Computed properties of HfTiWN3 (P3m1)

HfTiWN3 was modelled from HfTiNbN3 (P3m1; itself made from HfN by substitution) by replacing Nb by W.

Structure relaxed by PBE in the program VASP. Relaxed separately: the machine-learned potential PET-OMAD-S.

Computing times, on virtual CPUs of a shared server
Method | k-points | One run
PBE (VASP) | 14×14×5 | 2.7 min on 2 CPUs
r2SCAN (VASP) | 14×14×5 | 5.3 min on 4 CPUs
PET-OMAD-S | n/a | under 1 s on 1 CPU
One run is the wall time to compute the 6-atom cell from scratch, at fixed geometry with those k-points, plus any analysis of its bands, orbitals and charges, which differs between methods.

A machine-learned potential finds that this structure, once disturbed, distorts and gains at least 30 meV per atom. The density of states is a broadened average over interpolated bands, and can be 20% or more from the value at the Fermi level itself.

Formation energy (eV/atom): PBE gives −1.094, PET-OMAD-S gives −1.281
Volume per atom (Å³): PBE gives 10.50, PET-OMAD-S gives 10.23
Bulk modulus (GPa): PET-OMAD-S gives 289
Density of states at E_F (states/eV per atom): PBE gives 0.48

It has no band gap in PBE, and the states at the Fermi level are mainly Ti d and W d.

At 0 K, PET-OMAD-S finds it unstable, with imaginary vibration in a supercell of 24 atoms (down to 145i cm⁻¹).

The crystal is trigonal, P3m1 (No. 156), with a = 3.081 Å, c = 7.665 Å. Its sites are N 1b (1/3, 2/3, 0.177), 1a (0, 0, 0.495), 1c (2/3, 1/3, 0.829); Ti 1c (2/3, 1/3, 0.334); W 1b (1/3, 2/3, 0.661); Hf 1a (0, 0, 0.005).